Crystal record: MgAs2TiS6 (R3)

MgAs2TiS6 was built from MgBi2TiS6 (R3; itself made from BiFeO3 by substitution) by replacing Bi by As.

We optimised the atoms and lattice with plane-wave PBEsol in VASP, keeping the symmetry. We then ran r2SCAN (GPAW) on the result. For comparison we relaxed it with the machine-learned potential PET-OMat-S.

Computing times, on virtual CPUs of a shared server
Method | k-points | One run
PBEsol (VASP) | 4×4×4 | not given
r2SCAN (GPAW) | 4×4×4 | 6.3 min on 2 CPUs
PET-OMat-S | n/a | under 1 s on 1 CPU
One run is the wall time to compute the 10-atom cell from scratch, at fixed geometry with those k-points, plus any analysis of its bands, orbitals and charges, which differs between methods.

The formation energy's elemental references include the S8 molecule.

data_MgAs2TiS6
_symmetry_space_group_name_H-M 'R3'
_symmetry_Int_Tables_number 146
_cell_length_a 6.402
_cell_length_b 6.402
_cell_length_c 17.405
_cell_angle_alpha 90
_cell_angle_beta 90
_cell_angle_gamma 120
loop_
_atom_site_label
_atom_site_fract_x
_atom_site_fract_y
_atom_site_fract_z
Mg1 0 0 0.2841
S1 0.3707 0.3305 0.2214
S2 0.0061 0.3922 0.0562
Ti1 0 0 0.7952
As1 0 0 0.4661
As2 0 0 0.968

Mg has 1 As at 3.17 and 6 S at 2.51 to 2.68 Å; Ti has 6 S at 2.37 to 2.48 Å.

Band gap (eV): PBEsol gives 0.98, r2SCAN gives 1.20
Formation energy (eV/atom): PBEsol gives −0.702, PET-OMat-S gives −0.666
Volume per atom (Å³): PBEsol gives 20.59, PET-OMat-S gives 22.32
Bulk modulus (GPa): PET-OMat-S gives 26
Highest TO phonon at Γ (cm⁻¹): PBEsol gives 356, PET-OMat-S gives 363

In PBEsol the gap is indirect; the valence edge is mainly S p; the conduction edge is mainly Ti d.

At 0 K, PBEsol finds no imaginary vibration at the zone centre.